Zr2TiNi4Ge4 (Immm)

Zr2TiNi4Ge4 was derived from Zr3Ni4Ge4 (Immm) by replacing 33.3% of the Zr by Ti in an ordered pattern.

We optimised the atoms and lattice with plane-wave r2SCAN in VASP, keeping the symmetry. We then ran vdW-DF3-opt1 (Quantum ESPRESSO) on the result. For comparison we relaxed it with PBEsol (VASP) and the machine-learned potential MACE-MPA-0.

Computing times, on virtual CPUs of a shared Intel Xeon server
Method | k-points | One run
r2SCAN (VASP) | 8×8×8 | not given
r2SCAN (GPAW) | 8×8×8 | 19 min on 8 CPUs
PBEsol (VASP) | 8×8×8 | not given
vdW-DF3-opt1 (Quantum ESPRESSO) | 8×8×8 | not given
MACE-MPA-0 | n/a | under 1 s on 1 CPU
One run is the wall time to compute the 11-atom cell from scratch, at fixed geometry with those k-points, plus any analysis of its bands, orbitals and charges, which differs between methods.

The properties listed below are for a state with no moment on Ni. vdW-DF3-opt1 is a nonlocal van der Waals functional of the third generation, whose exchange and kernel were fitted together to molecular dimers. The density of states is a broadened average over interpolated bands, and can be 20% or more from the value at the Fermi level itself.

The crystal is orthorhombic (Immm). Its primitive cell in fractional coordinates:
a, b, c = 3.905, 6.411, 7.432 Å; α, β, γ = 115.55°, 105.23°, 90°
Ni 0.6783 0.9776 0.3566
Ni 0.3217 0.0224 0.6434
Ni 0.6783 0.3791 0.3566
Ni 0.3217 0.6209 0.6434
Ge 0.5 0.7088 0
Ge 0.5 0.2912 0
Ge 0.7916 0.7916 0.5831
Ge 0.2084 0.2084 0.4169
Ti 0 0 0
Zr 0.1279 0.6279 0.2557
Zr 0.8721 0.3721 0.7443

Property | Method and value
Formation energy (eV/atom) | r2SCAN gives −0.701, PBEsol gives −0.737, MACE-MPA-0 gives −0.656
Volume per atom (Å³) | r2SCAN gives 14.60, PBEsol gives 14.37, MACE-MPA-0 gives 14.88
Bulk modulus (GPa) | MACE-MPA-0 gives 155
Density of states within 0.4 eV of E_F (states/eV per atom) | r2SCAN gives 0.44, PBEsol gives 0.49, vdW-DF3-opt1 gives 0.50

It has no band gap in r2SCAN.

At 0 K, MACE-MPA-0 finds no imaginary vibration in a supercell of 44 atoms. Its r2SCAN energy of mixing from Zr3Ni4Ge4 and Ti3Ni4Ge4 in the Immm structure is +16 meV/atom.